Crystal record: CdCuPF (P-6m2)

CdCuPF was modelled from CdHgAsCl (P3m1; itself made from CdS by substitution) by replacing Cl by F, then replacing As by P, then replacing Hg by Cu.

LDA: plane-wave DFT (VASP), gave the structure
PET-MAD-S 1.6: machine-learned potential, relaxed for itself

Computing times, on virtual CPUs of a shared server
Method | k-points | One run
LDA (VASP) | 11×11×8 | 61 s on 1 CPU
PET-MAD-S 1.6 | n/a | under 1 s on 1 CPU
One run is the wall time to compute the 4-atom cell from scratch, at fixed geometry with those k-points, plus any analysis of its bands, orbitals and charges, which differs between methods.

The density of states is a broadened average over interpolated bands, and can be 20% or more from the value at the Fermi level itself. The formation energy's elemental references include orthorhombic P. The Fermi velocity is from interpolated bands, which at times puts it 10 to 20% too low.

{"space_group": "P-6m2 (No. 187)", "abc_angstrom": [3.875, 3.875, 5.157], "angles": [90, 90, 120], "sites": [["F", "1b", 0, 0, 0.5], ["P", "1e", 0.6667, 0.3333, 0], ["Cd", "1f", 0.6667, 0.3333, 0.5], ["Cu", "1a", 0, 0, 0]]}

Method | Formation energy (eV/atom) | Volume per atom (Å³) | Density of states at E_F (states/eV per atom) | Mean Fermi velocity (10⁵ m/s)
LDA | −0.668 | 16.76 | 0.24 | 6.8
PET-MAD-S 1.6 | −0.743 | 17.41 | n/a | n/a

It has no band gap in LDA, and the states at the Fermi level are mainly Cu d and P p.

At 0 K, PET-MAD-S 1.6 finds almost no stiffness against one strain.